Sr4N2HBr (R-3m)

The starting structure is a calculated one, made by putting other elements into a structure from the Materials Project or the Crystallography Open Database and relaxing it with the learned potential PET-OMat.

The geometry is from r2SCAN (our DFT code, 500 eV cutoff) under symmetry constraints. Single-point runs followed with the hybrid HSE06 (our DFT code). Values from PBEsol (our DFT code) and the machine-learned potential PET-OMAD-S+D3(BJ) follow a separate relaxation.

Computing times, on virtual CPUs of a shared AMD EPYC server
Method | k-points | One run
r2SCAN (our DFT code) | 7×7×7 | 50 s on 1 CPU
PBEsol (our DFT code) | 7×7×7 | 29 s on 1 CPU
TPSS (VASP) | 7×7×7 | not given
MS1 (VASP) | 7×7×7 | not given
DD-PBE0 (our DFT code) | 4×4×4 | 45 s on 1 CPU
HSE06 (our DFT code) | 4×4×4 | 41 s on 1 CPU
PET-OMAD-S+D3(BJ) | n/a | under 1 s on 1 CPU
One run is the wall time to compute the 8-atom cell from scratch, at fixed geometry with those k-points, plus any analysis of its bands, orbitals and charges, which differs between methods. One run of DD-PBE0 (our DFT code) leaves out the run for its permittivity. Semilocal runs correct the energies, forces and stresses of HSE06 (our DFT code) for a coarse k-mesh, and a single run's time leaves them out.

The formation energy's elemental references include the Br2 molecule. The HSE06 k-mesh is coarse, which can put its gap about 0.05 eV off.

The crystal is trigonal (R-3m). Its primitive cell in POSCAR format:
Sr4N2HBr
1.0
-1.9367 3.3545 0
1.9367 3.3545 0
-1.9367 -1.1182 -13.6329
H N Br Sr
1 2 1 4
Direct
0 0 0
0.257 0.4861 0.2291
0.743 0.5139 0.7709
0.5 0 0.5
0.1091 0.7817 0.6726
0.8909 0.2183 0.3274
0.3768 0.2465 0.8697
0.6232 0.7535 0.1303

At 0 K, r2SCAN finds no imaginary vibration at the zone centre.

Band gap (eV): r2SCAN gives 2.27, HSE06 gives 2.89, PBEsol gives 1.90
Formation energy (eV/atom): r2SCAN gives −1.165, PBEsol gives −1.056, PET-OMAD-S+D3(BJ) gives −1.203
Volume per atom (Å³): r2SCAN gives 22.14, PBEsol gives 21.44, PET-OMAD-S+D3(BJ) gives 20.50
Mean static permittivity: r2SCAN gives 15.9, PBEsol gives 17.9
Bulk modulus (GPa): PBEsol gives 47, PET-OMAD-S+D3(BJ) gives 46
Harmonic-mean electron mass (m_e): r2SCAN gives 0.788, HSE06 gives 0.755, PBEsol gives 0.778
Long-wavelength refractive index: r2SCAN gives 2.18, PBEsol gives 2.33

In r2SCAN the gap is direct; the valence edge is mainly N p.